Relaxed structures from a DFT study of interstitial N in InAs (F-43m)

They can include metastable forms and reference structures, such as a clean host or a free molecule. Learned potentials proposed many of the starting structures, and made any amorphous part.

A periodic cell (As64In64N, charge +1), relaxed in r2SCAN+rVV10:
129
Lattice="-12.1647 0 12.1647 0 12.1647 12.1647 -12.1647 12.1647 0" pbc="T T T"
In -9.148 9.134 0.016
In -3.036 0.011 3.024
In -6.161 9.01 3.004
In -12.153 9.136 3.018
In -9.118 12.14 3.047
As -4.559 4.556 4.538
As -7.654 7.474 4.509
As -13.682 13.707 4.533
As -10.636 10.641 4.563
N -6.424 11.056 5.744
In -9.163 9.009 6
In -12.165 12.189 6.05
In -3.04 3.046 6.066
In -6.095 6.039 6.071
In -15.211 9.165 6.062
In -3.064 9.077 6.215
As -7.332 10.418 7.276
As -10.594 13.701 7.533
As -7.626 4.555 7.606
As -4.524 7.453 7.646
As -10.675 7.609 7.603
As -13.689 10.685 7.58
As -16.743 13.709 7.584
As -13.648 16.704 7.578
In -8.909 12.162 8.875
In -9.142 0.009 9.131
In -6.099 3.043 9.124
In -12.168 3.08 9.12
In -9.137 6.098 9.106
In -15.203 6.178 9.125
In -5.955 9.078 9.106
In -18.264 9.167 9.12
In -12.152 9.191 9.105
In -3.022 12.147 9.147
In -15.226 12.192 9.101
In -12.125 15.184 9.103
In -15.159 18.137 9.172
In -12.166 21.293 9.155
As -10.565 10.758 10.508
As -10.664 4.606 10.645
As -13.68 7.698 10.647
As -7.634 7.692 10.571
As -16.745 10.687 10.64
As -19.796 13.705 10.648
As -13.703 13.711 10.621
As -7.567 13.685 10.572
As -10.641 16.733 10.622
As -13.687 19.748 10.646
As -4.546 10.652 10.654
As -16.752 16.7 10.681
In -6.095 6.186 12.077
In -9.147 9.216 12.104
In -12.188 12.186 12.133
In -9.134 15.171 12.104
In -12.17 0.045 12.161
In -15.209 3.081 12.162
In -9.152 3.072 12.153
In -18.283 6.122 12.161
In -12.179 6.147 12.15
In -15.218 9.194 12.177
In -18.28 12.186 12.165
In -6.075 12.192 12.15
In -15.226 15.178 12.201
In -12.168 18.231 12.164
In -15.177 21.295 12.166
As -10.693 7.728 13.64
As -7.607 16.684 13.628
As -19.837 16.89 13.578
As -13.684 4.607 13.666
As -16.721 7.613 13.655
As -19.765 10.64 13.696
As -7.614 10.686 13.659
As -22.801 13.702 13.694
As -16.799 13.701 13.735
As -10.662 13.688 13.661
As -4.549 13.702 13.666
As -13.71 16.729 13.686
As -10.648 19.747 13.684
As -16.741 19.806 13.66
As -13.67 22.83 13.673
As -13.815 10.762 13.763
In -18.263 15.439 15.056
In -12.176 3.073 15.179
In -15.222 6.1 15.195
In -9.17 6.209 15.162
In -12.226 9.219 15.187
In -6.093 9.168 15.18
In -9.135 12.191 15.196
In -12.226 15.164 15.189
In -6.083 15.206 15.186
In -9.174 18.136 15.156
In -15.212 18.296 15.18
In -15.452 12.165 15.417
As -19.992 14.067 16.502
As -13.761 7.696 16.699
As -10.668 10.686 16.72
As -7.617 13.708 16.713
As -10.701 16.677 16.717
As -16.74 16.801 16.713
As -22.917 16.891 16.659
As -19.787 19.83 16.707
As -13.692 19.807 16.704
As -16.737 22.842 16.709
As -13.755 13.684 16.763
As -17.053 10.422 16.999
In -12.252 6.19 18.235
In -9.147 9.168 18.241
In -6.098 12.189 18.231
In -18.328 13.131 18.163
In -9.145 15.204 18.247
In -21.439 15.439 18.233
In -15.148 15.354 18.237
In -18.264 18.325 18.23
In -12.167 18.28 18.206
In -12.182 12.188 18.259
As -13.68 10.65 19.788
As -10.664 13.7 19.781
As -19.781 16.802 19.754
As -13.659 16.821 19.793
As -22.833 19.807 19.755
As -16.737 19.826 19.756
As -19.783 22.843 19.759
As -16.616 13.89 19.88
In -18.257 15.357 21.348
In -21.313 18.298 21.284
As -13.697 13.726 22.797
As -16.699 16.824 22.835
As -19.789 19.81 22.802
As -22.822 22.828 22.827

A periodic cell (As64In64N, atomic moments summing to 0.5 μB), relaxed in r2SCAN+rVV10:
129
Lattice="-12.1647 0 12.1647 0 12.1647 12.1647 -12.1647 12.1647 0" pbc="T T T"
In -12.169 9.162 3.045
In -3.047 0.03 3.05
In -6.103 3.089 3.093
In -9.113 6.097 3.055
In -3.107 6.068 3.106
As -7.634 7.701 4.515
As -10.67 10.737 4.531
As -13.712 13.748 4.56
As -4.695 4.639 4.702
In -9.155 9.208 6.033
In -3.079 3.085 6.095
In -12.177 6.094 6.087
In -15.205 9.132 6.077
In -12.19 12.226 6.079
In -6.177 6.33 6.188
N -7.722 5.685 7.472
As -10.725 7.735 7.537
As -13.684 10.663 7.584
As -7.602 10.662 7.6
As -16.675 13.623 7.595
As -10.642 13.708 7.607
As -13.683 16.736 7.609
As -4.511 7.688 7.66
As -7.81 3.919 7.788
In -9.039 6.413 8.999
In -12.107 3.087 9.104
In -15.201 6.097 9.121
In -18.242 9.122 9.133
In -12.199 9.175 9.137
In -15.181 12.132 9.141
In -9.12 12.182 9.123
In -12.165 15.217 9.136
In -15.187 18.263 9.13
In -9.127 18.259 9.132
In -12.171 21.29 9.136
In -6.038 9.214 9.158
In -18.1 15.035 9.265
As -10.502 4.664 10.492
As -13.671 7.601 10.644
As -10.647 10.668 10.647
As -13.688 13.691 10.65
As -7.605 13.712 10.645
As -7.546 7.703 10.694
As -16.713 10.624 10.66
As -4.532 10.737 10.674
As -19.76 13.597 10.698
As -16.708 16.749 10.661
As -10.65 16.743 10.658
As -13.688 19.781 10.668
In -9.102 3.089 12.089
In -12.112 6.047 12.1
In -12.163 0.035 12.163
In -15.198 3.071 12.184
In -18.248 6.094 12.17
In -6.085 6.094 12.175
In -15.19 9.101 12.177
In -9.137 9.152 12.181
In -3.041 9.162 12.168
In -18.242 12.107 12.207
In -12.169 12.178 12.173
In -6.081 12.227 12.194
In -15.199 15.212 12.179
In -9.131 15.216 12.175
In -12.171 18.258 12.187
In -9.139 21.283 12.181
As -22.805 13.761 13.639
As -13.695 4.619 13.692
As -16.728 7.603 13.698
As -10.651 7.593 13.663
As -19.798 10.646 13.704
As -13.686 10.646 13.684
As -7.589 10.651 13.671
As -16.731 13.685 13.68
As -10.65 13.693 13.694
As -4.567 13.746 13.726
As -19.768 16.733 13.675
As -13.689 16.732 13.701
As -7.607 16.741 13.69
As -16.72 19.786 13.677
As -10.657 19.774 13.712
As -13.686 22.847 13.687
In -12.176 3.076 15.188
In -9.122 6.096 15.195
In -12.18 9.097 15.186
In -6.079 9.135 15.202
In -18.238 9.161 15.186
In -9.142 12.122 15.173
In -21.3 12.235 15.171
In -15.203 12.181 15.199
In -18.242 15.217 15.198
In -12.162 15.222 15.217
In -15.208 18.269 15.204
As -13.698 7.598 16.73
As -10.665 10.619 16.709
As -16.724 10.666 16.722
As -7.602 13.613 16.678
As -19.766 13.706 16.724
As -13.685 13.69 16.725
As -22.81 16.744 16.72
As -16.724 16.74 16.721
As -10.642 16.741 16.74
As -19.766 19.777 16.718
As -13.682 19.783 16.718
As -16.725 22.817 16.724
In -9.295 14.973 18.127
In -12.166 6.091 18.249
In -15.201 9.145 18.236
In -9.134 9.12 18.239
In -12.235 12.087 18.228
In -18.248 12.181 18.246
In -21.289 15.227 18.244
In -15.205 15.217 18.24
In -18.247 18.258 18.244
In -18.258 24.31 18.259
As -13.721 10.629 19.798
As -10.744 13.56 19.775
As -16.728 13.706 19.766
As -19.771 16.745 19.769
As -13.684 16.733 19.766
As -22.815 19.774 19.772
As -16.724 19.778 19.765
As -19.775 22.791 19.772
In -15.175 12.233 21.298
In -18.244 15.231 21.29
In -21.295 24.301 21.296
As -13.649 13.757 22.812
As -16.722 16.744 22.814
As -19.773 19.776 22.819
As -22.821 22.806 22.828

A periodic cell (As64In64N, charge +1), relaxed in r2SCAN+rVV10:
129
Lattice="-12.1647 0 12.1647 0 12.1647 12.1647 -12.1647 12.1647 0" pbc="T T T"
In -3.042 3.067 0.026
In -6.085 6.083 0.004
In -9.133 9.111 0.021
In -9.115 6.079 3.039
In -12.171 9.157 3.05
In -3.049 0.029 3.056
In -6.103 3.089 3.096
In -3.082 6.066 3.09
As -7.643 7.683 4.518
As -10.671 10.723 4.536
As -13.707 13.738 4.561
As -4.674 4.632 4.693
In -9.148 9.208 6.043
In -3.064 3.08 6.097
In -15.213 9.126 6.089
In -12.181 12.225 6.082
In -12.161 18.249 6.086
In -6.108 6.372 6.164
N -7.672 5.676 7.501
As -10.721 7.706 7.523
As -7.669 3.926 7.641
As -13.676 10.655 7.579
As -7.6 10.659 7.603
As -16.663 13.598 7.581
As -10.638 13.707 7.609
As -13.675 16.728 7.611
As -4.485 7.698 7.684
In -9.086 6.377 9.033
In -12.149 3.067 9.12
In -15.207 6.08 9.128
In -18.239 9.099 9.14
In -12.19 9.161 9.136
In -9.12 12.182 9.124
In -12.158 15.212 9.14
In -9.126 18.247 9.135
In -15.162 18.256 9.139
In -12.165 21.283 9.14
In -6.044 9.217 9.162
In -15.165 12.118 9.153
In -18.046 15.018 9.281
As -10.512 4.612 10.505
As -13.669 7.591 10.637
As -10.641 10.658 10.644
As -7.607 13.706 10.646
As -7.544 7.678 10.682
As -16.711 10.612 10.657
As -4.536 10.725 10.688
As -19.774 13.618 10.679
As -13.678 13.685 10.654
As -10.652 16.74 10.662
As -16.692 16.752 10.671
As -13.683 19.785 10.678
In -9.104 3.073 12.13
In -12.103 6.06 12.104
In -12.168 0.025 12.172
In -15.188 9.091 12.178
In -9.129 9.151 12.181
In -3.041 9.156 12.18
In -18.226 12.116 12.194
In -12.162 12.163 12.174
In -6.082 12.227 12.196
In -15.189 15.199 12.188
In -9.134 15.21 12.169
In -18.249 18.247 12.186
In -12.166 18.258 12.188
As -13.677 4.604 13.68
As -16.728 7.59 13.696
As -10.628 7.586 13.668
As -19.79 10.649 13.697
As -13.68 10.634 13.683
As -7.584 10.655 13.684
As -22.808 13.736 13.656
As -16.725 13.679 13.686
As -10.646 13.687 13.693
As -4.573 13.74 13.734
As -19.762 16.723 13.689
As -13.691 16.736 13.698
As -7.606 16.727 13.688
As -16.725 19.781 13.682
As -10.655 19.774 13.717
As -13.69 22.842 13.698
In -12.171 3.07 15.196
In -12.168 9.089 15.184
In -6.086 9.123 15.211
In -18.229 9.153 15.183
In -9.144 12.13 15.19
In -21.293 12.22 15.186
In -15.201 12.159 15.199
In -18.235 15.205 15.21
In -12.184 15.201 15.2
In -21.283 18.245 15.21
In -15.214 18.262 15.207
As -13.687 7.593 16.73
As -10.652 10.606 16.715
As -16.724 10.654 16.729
As -7.599 13.634 16.72
As -19.764 13.699 16.73
As -13.69 13.675 16.725
As -22.809 16.732 16.729
As -16.719 16.73 16.725
As -10.672 16.744 16.718
As -19.762 19.761 16.729
As -13.694 19.786 16.717
As -16.725 22.809 16.723
In -9.378 14.973 18.12
In -15.18 9.148 18.233
In -12.224 12.083 18.219
In -18.246 12.176 18.246
In -15.21 15.199 18.242
In -18.242 18.243 18.249
In -12.207 18.249 18.242
In -21.298 21.262 18.247
In -21.283 15.222 18.25
In -18.261 24.281 18.265
As -13.706 10.633 19.803
As -10.749 13.551 19.811
As -16.731 13.695 19.769
As -19.768 16.738 19.775
As -13.693 16.722 19.767
As -22.816 19.762 19.781
As -16.722 19.762 19.77
As -19.773 22.767 19.78
In -15.189 12.214 21.299
In -18.247 15.22 21.291
In -21.289 24.271 21.301
As -13.671 13.731 22.826
As -16.727 16.731 22.817
As -19.776 19.766 22.824
As -22.824 22.799 22.84

A periodic cell (As27In27N, charge +1), relaxed in r2SCAN+rVV10:
55
Lattice="9.1235 0 -9.1235 0 9.1235 -9.1235 9.1235 9.1235 0" pbc="T T T"
As 16.774 16.738 -16.808
As 10.666 10.656 -16.715
As 13.687 13.705 -16.738
In 6.377 9.269 -15.25
In 9.089 6.125 -15.202
In 9.245 12.233 -15.152
In 15.19 12.182 -15.21
As 13.771 16.879 -13.796
As 10.669 7.588 -13.698
As 13.695 10.646 -13.687
As 16.692 13.714 -13.695
As 7.741 10.735 -13.593
As 10.771 13.747 -13.644
In 9.162 9.076 -12.155
In 9.172 15.223 -12.162
In 15.173 15.244 -12.182
In 9.029 3.089 -12.108
In 6.081 12.167 -12.134
In 12.249 12.191 -12.121
As 10.643 4.562 -10.652
As 13.737 7.547 -10.719
As 7.597 7.602 -10.651
As 16.783 10.54 -10.652
As 10.632 10.684 -10.668
As 7.63 13.698 -10.662
As 10.766 16.672 -10.663
As 4.561 10.653 -10.631
As 13.822 13.597 -10.547
In 12.072 8.942 -9.326
In 0.141 9.085 -9.158
In 6.382 2.978 -9.056
In 12.163 3.057 -9.119
In 3.122 6.019 -9.11
In 9.133 6.095 -9.147
In 6.082 9.12 -9.13
In 9.09 12.156 -9.115
In 6.101 15.188 -9.131
As 4.571 7.6 -7.6
As 10.62 7.603 -7.6
As 7.573 10.649 -7.604
As 10.585 13.719 -7.622
As 7.707 4.613 -7.536
As 13.04 10.549 -7.468
N 5.611 1.9 -7.309
In 6.071 6.072 -6.095
In 12.229 6.156 -6.093
In 3.059 9.13 -6.085
In 9.081 9.129 -6.096
In 2.735 3.158 -5.848
As 4.571 4.512 -4.586
As 7.615 7.559 -4.576
As 10.491 10.608 -4.437
In 3.084 0.025 -3.066
In 3.053 6.037 -3.077
In 6.106 9.115 -3.097

A periodic cell (As64In64N, charge +1), relaxed in r2SCAN+rVV10:
129
Lattice="-12.1647 0 12.1647 0 12.1647 12.1647 -12.1647 12.1647 0" pbc="T T T"
In -3.043 3.052 0.009
In -6.09 6.045 0.045
In -9.098 9.105 0.009
In -12.107 9.088 3.046
In -6.071 9.12 3.049
In -15.098 12.127 3.014
In -5.785 2.972 3.105
In -9.062 6.03 3.063
As -4.456 4.623 4.614
As -7.596 7.601 4.573
As -10.625 10.639 4.567
As -13.662 13.686 4.574
N -6.539 1.872 4.838
In -17.96 12.297 6.043
In -12.21 6.113 6.101
In -6.095 6.066 6.078
In -15.2 9.128 6.089
In -9.12 9.118 6.094
In -3.057 9.105 6.091
In -12.138 12.165 6.089
In -6.08 12.161 6.084
In -15.112 15.25 6.121
In -9.427 3.147 6.336
As -7.605 4.53 7.601
As -10.639 7.588 7.606
As -4.564 7.569 7.608
As -13.662 10.637 7.6
As -7.589 10.634 7.606
As -10.618 13.684 7.608
As -13.598 16.762 7.641
As -16.603 13.76 7.701
In -9.102 0.015 9.116
In -15.237 6.11 9.133
In -9.122 6.06 9.122
In -12.16 9.105 9.123
In -6.076 9.102 9.117
In -18.265 9.199 9.074
In -9.108 12.155 9.121
In -3.039 12.154 9.121
In -15.181 18.246 9.132
In -12.27 3.074 9.221
In -15.147 12.136 9.161
In -18.258 15.205 9.154
In -12.1 15.214 9.15
As -13.688 7.603 10.648
As -7.597 7.576 10.63
As -10.638 10.636 10.635
As -4.541 10.611 10.632
As -16.727 10.654 10.643
As -7.59 13.68 10.639
As -16.717 16.732 10.645
As -13.651 19.759 10.649
As -10.65 4.564 10.656
As -19.772 13.688 10.662
As -13.657 13.708 10.651
As -10.578 16.73 10.676
In -9.136 9.077 12.126
In -12.178 12.139 12.141
In -6.063 12.146 12.115
In -12.168 6.085 12.17
In -15.221 9.115 12.158
In -24.285 12.156 12.151
In -18.242 12.166 12.175
In -21.296 15.21 12.18
In -15.206 15.203 12.166
In -9.06 15.204 12.197
In -18.24 18.242 12.166
In -12.127 18.242 12.171
In -15.176 21.276 12.163
As -7.56 10.581 13.618
As -4.487 13.598 13.647
As -10.682 13.704 13.649
As -13.673 4.556 13.692
As -16.725 7.597 13.691
As -10.646 7.602 13.693
As -19.755 10.638 13.693
As -13.697 10.639 13.677
As -22.801 13.682 13.695
As -16.725 13.691 13.688
As -19.761 16.73 13.685
As -13.677 16.729 13.672
As -10.583 19.721 13.704
As -16.71 19.761 13.677
As -13.605 22.763 13.665
As -7.508 16.602 13.809
In -9.24 11.982 15.005
In -15.158 6.116 15.194
In -12.19 9.109 15.195
In -21.273 12.161 15.21
In -15.217 12.155 15.2
In -24.312 15.209 15.216
In -18.247 15.208 15.21
In -12.203 15.191 15.21
In -21.281 18.248 15.205
In -15.199 18.238 15.203
In -18.234 21.259 15.202
As -16.723 10.639 16.735
As -10.686 10.628 16.734
As -19.759 13.684 16.731
As -13.715 13.684 16.729
As -22.792 16.733 16.733
As -16.724 16.73 16.725
As -10.705 16.749 16.718
As -19.762 19.772 16.726
As -13.694 19.78 16.715
As -16.672 22.799 16.666
As -13.666 7.609 16.751
As -8.24 13.6 16.862
In -9.08 9.17 18.231
In -12.22 12.157 18.247
In -18.24 18.252 18.246
In -21.27 15.211 18.251
In -15.221 15.212 18.259
In -24.271 18.282 18.26
As -19.715 22.968 19.64
As -13.693 10.614 19.777
As -16.723 13.676 19.772
As -19.751 16.73 19.772
As -13.718 16.744 19.785
As -22.745 19.81 19.773
As -16.745 19.797 19.764
As -10.813 13.642 19.91
In -18.232 15.205 21.288
In -21.252 18.263 21.298
In -24.303 21.288 21.293
As -16.731 16.728 22.82
As -19.724 19.783 22.809
As -22.761 22.796 22.801
As -13.72 13.657 22.859

A periodic cell (As64In64N, charge +1), relaxed in r2SCAN+rVV10:
129
Lattice="-12.1647 0 12.1647 0 12.1647 12.1647 -12.1647 12.1647 0" pbc="T T T"
In -9.096 9.105 0.012
In -12.108 9.095 3.049
In -15.107 12.135 3.01
In -5.797 2.981 3.089
In -9.076 6.036 3.075
In -6.075 9.116 3.052
As -4.453 4.617 4.609
As -7.589 7.591 4.575
As -10.618 10.634 4.569
As -13.659 13.681 4.57
N -6.488 1.803 4.788
In -17.944 12.277 6.043
In -12.21 6.109 6.113
In -6.084 6.061 6.08
In -15.191 9.125 6.093
In -9.112 9.114 6.095
In -3.061 9.104 6.096
In -12.136 12.16 6.085
In -6.082 12.162 6.083
In -15.11 15.244 6.114
In -9.398 3.151 6.337
As -7.603 4.545 7.613
As -10.64 7.593 7.608
As -4.558 7.564 7.614
As -13.664 10.644 7.602
As -7.584 10.631 7.607
As -10.618 13.683 7.601
As -13.601 16.755 7.632
As -16.612 13.765 7.682
In -15.236 6.114 9.141
In -9.125 6.07 9.13
In -12.16 9.113 9.128
In -6.072 9.1 9.12
In -18.269 9.196 9.074
In -21.263 12.173 9.117
In -9.112 12.15 9.116
In -3.041 12.154 9.123
In -12.103 15.209 9.146
In -15.172 18.237 9.132
In -12.263 3.076 9.221
In -15.152 12.158 9.158
In -18.251 15.206 9.155
As -7.59 7.576 10.636
As -10.636 10.637 10.638
As -4.54 10.608 10.635
As -16.734 10.661 10.632
As -13.656 13.702 10.648
As -7.596 13.681 10.634
As -16.712 16.729 10.646
As -13.651 19.756 10.649
As -10.651 4.567 10.662
As -13.69 7.61 10.652
As -19.77 13.689 10.662
As -10.584 16.728 10.667
In -9.126 9.089 12.137
In -12.185 12.142 12.144
In -6.066 12.15 12.114
In -15.201 3.062 12.172
In -12.163 6.097 12.174
In -15.235 9.119 12.152
In -24.279 12.158 12.157
In -18.243 12.168 12.175
In -21.291 15.213 12.178
In -15.203 15.2 12.166
In -9.078 15.193 12.196
In -18.234 18.24 12.169
In -12.128 18.238 12.171
In -6.101 18.207 12.212
In -15.17 21.277 12.166
As -7.557 10.595 13.627
As -4.491 13.601 13.637
As -10.696 13.697 13.649
As -13.667 4.56 13.691
As -16.733 7.596 13.686
As -10.645 7.612 13.697
As -19.752 10.636 13.692
As -13.707 10.638 13.672
As -22.791 13.681 13.698
As -16.726 13.69 13.69
As -19.761 16.73 13.688
As -13.679 16.73 13.674
As -10.59 19.723 13.704
As -16.704 19.76 13.675
As -13.608 22.769 13.665
As -7.537 16.612 13.801
In -9.246 12.004 15.012
In -15.163 6.119 15.191
In -9.122 6.082 15.204
In -12.202 9.116 15.201
In -21.269 12.156 15.211
In -15.222 12.152 15.203
In -24.312 15.206 15.214
In -18.247 15.208 15.212
In -12.207 15.194 15.217
In -15.199 18.239 15.206
In -18.239 21.255 15.2
As -16.728 10.635 16.737
As -10.692 10.629 16.736
As -19.759 13.683 16.73
As -13.722 13.681 16.734
As -22.795 16.727 16.733
As -16.726 16.73 16.726
As -10.709 16.749 16.73
As -19.765 19.767 16.727
As -13.686 19.777 16.714
As -16.666 22.785 16.658
As -13.673 7.604 16.755
As -8.216 13.666 16.817
In -9.083 9.171 18.235
In -18.239 18.251 18.249
In -12.22 12.157 18.253
In -21.269 15.21 18.25
In -15.223 15.213 18.264
In -24.273 18.277 18.258
As -19.706 22.964 19.641
As -13.698 10.611 19.782
As -16.728 13.673 19.773
As -19.752 16.73 19.771
As -13.724 16.742 19.793
As -22.751 19.802 19.77
As -16.743 19.795 19.766
As -10.805 13.643 19.906
In -18.234 15.207 21.289
In -21.251 18.265 21.3
In -24.303 21.284 21.294
As -16.736 16.732 22.822
As -19.725 19.78 22.809
As -22.766 22.792 22.803
As -13.717 13.647 22.858

A periodic cell (As27In27N, charge +1), relaxed in r2SCAN+rVV10:
55
Lattice="9.1235 0 -9.1235 0 9.1235 -9.1235 9.1235 9.1235 0" pbc="T T T"
As 13.644 13.711 -16.775
As 16.692 16.759 -16.752
As 10.757 10.603 -16.677
In 9.204 12.155 -15.226
As 7.624 10.649 -13.736
As 16.546 13.57 -13.666
As 10.649 13.72 -13.692
As 13.648 16.746 -13.705
As 10.087 7.367 -13.558
As 13.703 10.701 -13.585
In 6.117 12.148 -12.176
In 15.13 15.218 -12.176
In 15.308 9.207 -12.133
In 12.159 12.255 -12.134
In 9.029 9.272 -12.01
As 10.692 4.713 -10.831
As 7.542 7.607 -10.663
As 4.531 10.674 -10.687
As 7.607 13.699 -10.674
As 13.739 7.71 -10.632
As 10.672 10.707 -10.609
As 16.814 10.698 -10.588
As 13.678 13.717 -10.584
As 10.643 16.744 -10.649
In 12.13 3.102 -9.201
In 9.162 6.129 -9.203
In 6.044 9.147 -9.176
In 6.12 3.082 -9.111
In 3.006 6.124 -9.094
In 0.067 9.142 -9.079
In 12.163 9.164 -9.097
In 9.099 12.193 -9.12
As 7.716 4.564 -7.643
As 4.635 7.573 -7.645
As 10.627 7.634 -7.629
As 7.56 10.653 -7.646
As 13.702 10.684 -7.613
As 10.618 13.694 -7.598
In 5.976 12.122 -6.153
In 8.847 14.969 -6.189
In 6.189 6.079 -6.139
In 12.142 6.111 -6.113
In 3.31 9.127 -6.051
In 15.175 9.134 -6.082
In 9.095 9.156 -6.118
In 12.141 12.171 -6.094
N 2.648 7.359 -4.968
As 4.683 4.495 -4.668
As 7.611 7.638 -4.57
As 10.617 10.659 -4.59
In 3.369 6.159 -3.191
In 0.007 3.083 -3.077
In 9.126 6.118 -3.055
In 12.136 9.149 -3.064
In 6.075 6.082 -0.04

A periodic cell (As64In64N, charge +1), relaxed in r2SCAN+rVV10:
129
Lattice="-12.1647 0 12.1647 0 12.1647 12.1647 -12.1647 12.1647 0" pbc="T T T"
In -9.123 9.12 0.009
In -12.144 12.163 0.029
In -6.056 3.039 3.052
In -9.131 6.099 3.063
In -12.114 9.104 3.101
In -9.139 12.127 3.085
In -15.181 12.163 3.054
As -4.482 4.539 4.532
As -7.514 7.568 4.526
As -13.633 13.667 4.558
As -10.567 10.537 4.69
In -5.993 6.058 6.048
In -12.118 12.149 6.09
In -15.151 15.191 6.08
In -8.838 9.099 6.17
N -9.558 7.443 7.374
As -7.495 4.478 7.523
As -4.542 7.606 7.609
As -13.763 10.712 7.575
As -16.714 13.69 7.578
As -10.641 13.702 7.613
As -13.668 16.733 7.61
As -11.286 7.488 7.657
As -7.52 10.712 7.7
In -8.837 6.124 9.004
In -12.141 3.047 9.118
In -9.116 12.222 9.146
In -18.203 15.179 9.14
In -12.161 15.216 9.14
In -6.084 15.206 9.136
In -9.125 18.247 9.134
In -15.187 18.253 9.132
In -5.989 9.158 9.167
In -15.246 12.205 9.152
In -12.329 9.332 9.26
As -10.59 4.691 10.49
As -19.779 13.695 10.63
As -16.711 16.73 10.65
As -13.739 7.6 10.654
As -7.548 7.662 10.666
As -16.754 10.658 10.652
As -10.617 10.688 10.671
As -4.485 10.666 10.694
As -13.684 13.693 10.655
As -7.587 13.701 10.682
As -10.634 16.724 10.662
As -13.666 19.765 10.657
In -9.146 3.096 12.093
In -12.129 6.105 12.112
In -15.183 3.043 12.169
In -15.24 9.139 12.176
In -9.124 9.129 12.186
In -18.281 12.175 12.174
In -12.169 12.187 12.188
In -6.051 12.172 12.178
In -15.206 15.205 12.181
In -9.115 15.218 12.192
In -18.232 18.243 12.169
In -12.16 18.238 12.178
In -6.1 18.238 12.186
In -15.151 21.286 12.206
As -13.63 4.57 13.645
As -16.716 7.582 13.682
As -10.648 7.607 13.68
As -19.777 10.641 13.699
As -13.685 10.641 13.677
As -7.587 10.65 13.68
As -22.768 13.694 13.676
As -16.739 13.683 13.683
As -10.634 13.685 13.697
As -4.532 13.688 13.698
As -19.786 16.735 13.658
As -13.683 16.722 13.7
As -7.605 16.726 13.727
As -16.723 19.776 13.686
As -10.641 19.762 13.698
As -13.632 22.795 13.74
In -15.151 6.081 15.178
In -9.127 6.085 15.198
In -18.211 9.135 15.179
In -12.165 9.129 15.206
In -6.085 9.122 15.209
In -15.211 12.159 15.191
In -9.112 12.158 15.205
In -24.301 15.205 15.189
In -18.284 15.198 15.18
In -12.166 15.19 15.206
In -15.238 18.226 15.195
As -13.671 7.604 16.729
As -16.718 10.645 16.728
As -10.637 10.643 16.719
As -19.777 13.679 16.731
As -13.694 13.671 16.718
As -7.59 13.679 16.719
As -22.802 16.729 16.725
As -16.763 16.709 16.712
As -10.638 16.706 16.731
As -19.774 19.768 16.72
As -13.728 19.768 16.73
As -16.73 22.815 16.721
In -12.433 17.962 18.14
In -15.192 9.126 18.248
In -9.125 9.123 18.246
In -18.239 12.17 18.235
In -12.171 12.152 18.235
In -15.304 15.115 18.213
In -9.129 15.168 18.244
In -18.271 18.234 18.239
In -24.315 18.25 18.249
In -21.283 15.213 18.25
In -15.251 21.283 18.261
In -18.25 24.325 18.251
As -13.672 10.637 19.773
As -16.752 13.643 19.802
As -10.652 13.669 19.762
As -13.848 16.586 19.815
As -19.77 16.722 19.782
As -22.801 19.768 19.772
As -16.764 19.763 19.768
As -19.771 22.808 19.766
In -15.16 12.175 21.302
In -15.266 18.246 21.294
In -24.315 21.287 21.297
In -18.267 21.292 21.301
In -21.292 24.322 21.288
As -13.643 13.695 22.827
As -16.74 16.717 22.839
As -19.769 19.76 22.823
As -22.805 22.809 22.822

A periodic cell (As27In27N, atomic moments summing to 0.6 μB), relaxed in r2SCAN+rVV10:
55
Lattice="9.1235 0 -9.1235 0 9.1235 -9.1235 9.1235 9.1235 0" pbc="T T T"
As 13.837 13.528 -16.761
As 10.653 10.62 -16.742
As 16.729 16.714 -16.734
In 9.143 12.143 -15.217
In 12.345 15.016 -15.227
As 10.647 7.585 -13.684
As 7.604 10.626 -13.704
As 13.688 10.618 -13.665
As 10.671 13.675 -13.728
As 16.734 13.659 -13.686
As 13.691 16.686 -13.712
In 9.12 9.107 -12.175
In 6.099 12.155 -12.168
In 12.164 12.175 -12.194
In 15.209 15.187 -12.169
In 12.166 18.21 -12.187
In 18.228 12.145 -12.141
In 15.06 9.097 -12.011
As 10.683 4.48 -10.678
As 4.59 10.595 -10.676
As 10.613 10.681 -10.687
As 7.632 13.72 -10.717
As 10.633 16.714 -10.671
As 7.622 7.569 -10.646
As 16.689 10.637 -10.621
As 13.684 13.67 -10.649
As 13.576 7.571 -10.516
In 9.111 5.949 -9.214
In 9.116 12.214 -9.162
In 6.082 3.059 -9.092
In 6.089 9.087 -9.125
In 12.092 9.238 -9.097
In 3.083 12.113 -9.132
In 6.117 15.177 -9.14
In 12.162 15.207 -9.147
As 10.908 7.283 -7.794
As 7.66 10.604 -7.659
As 7.609 4.566 -7.575
As 4.553 7.588 -7.607
As 13.679 10.663 -7.575
As 10.643 13.692 -7.617
N 9.926 7.492 -6.273
In 3.048 3.088 -6.071
In 6.104 6.123 -6.065
In 3.045 9.117 -6.076
In 15.2 9.105 -6.094
In 6.166 12.054 -6.064
In 9.123 15.198 -6.083
In 8.948 9.299 -5.83
As 4.588 4.575 -4.557
As 10.686 10.699 -4.513
As 7.446 7.659 -4.426
In 9.149 6.136 -3.164
In 3.049 6.074 -3.041
In 9.119 9.117 -0.015
